Relaxed structures: InGa3Te4

A uniaxial stress strained InGa3Te4 along [1-100]. Positive strain is tensile. The atoms and the rest of the lattice relaxed, so that the only stress is the imposed one.

InGa3Te4 (P3m1), -2% uniaxial strain along [1-100], relaxed in PBE+D3(BJ) (VASP):
{"group": "Cm", "cell": {"a": 7.024, "b": 4.16, "c": 16.874, "beta": 90.01}, "sites": [["Ga", "2a", 0.0059, 0, 0.9172], ["Ga", "2a", 0.1636, 0.5, 0.4294], ["Ga", "2a", 0.1638, 0.5, 0.5741], ["In", "2a", 0.0063, 0, 0.072], ["Te", "2a", 0.169, 0.5, 0.1617], ["Te", "2a", 0.1698, 0.5, 0.8419], ["Te", "2a", 0.3274, 0, 0.3544], ["Te", "2a", 0.3276, 0, 0.6493]]}

InGa3Te4 (P3m1), -1% uniaxial strain along [1-100], relaxed in PBE+D3(BJ) (VASP):
{"group": "Cm", "cell": {"a": 7.095, "b": 4.148, "c": 16.831, "beta": 90.0}, "sites": [["Ga", "2a", 0.0021, 0, 0.917], ["Ga", "2a", 0.166, 0.5, 0.4292], ["Ga", "2a", 0.166, 0.5, 0.5743], ["In", "2a", 0.0022, 0, 0.0723], ["Te", "2a", 0.1671, 0.5, 0.1617], ["Te", "2a", 0.1675, 0.5, 0.8419], ["Te", "2a", 0.3312, 0, 0.3544], ["Te", "2a", 0.3313, 0, 0.6493]]}

InGa3Te4 (P3m1), +1% uniaxial strain along [1-100], relaxed in PBE+D3(BJ) (VASP):
{"group": "Cm", "cell": {"a": 7.239, "b": 4.129, "c": 16.747, "beta": 90.01}, "sites": [["Ga", "2a", 0.002, 0, 0.9166], ["Ga", "2a", 0.3327, 0, 0.4287], ["Ga", "2a", 0.3328, 0, 0.5747], ["In", "2a", 0.0019, 0, 0.0728], ["Te", "2a", 0.1647, 0.5, 0.3544], ["Te", "2a", 0.1648, 0.5, 0.6492], ["Te", "2a", 0.3336, 0, 0.1616], ["Te", "2a", 0.3342, 0, 0.842]]}

InGa3Te4 (P3m1), +2% uniaxial strain along [1-100], relaxed in PBE+D3(BJ) (VASP):
{"group": "Cm", "cell": {"a": 7.31, "b": 4.12, "c": 16.692, "beta": 90.01}, "sites": [["Ga", "2a", 0.0051, 0, 0.9164], ["Ga", "2a", 0.3305, 0, 0.4284], ["Ga", "2a", 0.3307, 0, 0.5749], ["In", "2a", 0.0054, 0, 0.0732], ["Te", "2a", 0.1615, 0.5, 0.3543], ["Te", "2a", 0.1618, 0.5, 0.6491], ["Te", "2a", 0.3355, 0, 0.1616], ["Te", "2a", 0.3362, 0, 0.842]]}

InGa3Te4 (P3m1), +2% uniaxial strain along [1-100], other dimensions held, relaxed in PBE+D3(BJ) (VASP):
{"group": "Cm", "cell": {"a": 7.31, "b": 4.138, "c": 16.794, "beta": 90.0}, "sites": [["Ga", "2a", 0.0035, 0, 0.0833], ["Ga", "2a", 0.3318, 0, 0.4253], ["Ga", "2a", 0.3318, 0, 0.5712], ["In", "2a", 0.0038, 0, 0.9272], ["Te", "2a", 0.1632, 0.5, 0.3517], ["Te", "2a", 0.1632, 0.5, 0.6447], ["Te", "2a", 0.3344, 0, 0.8394], ["Te", "2a", 0.3351, 0, 0.1572]]}
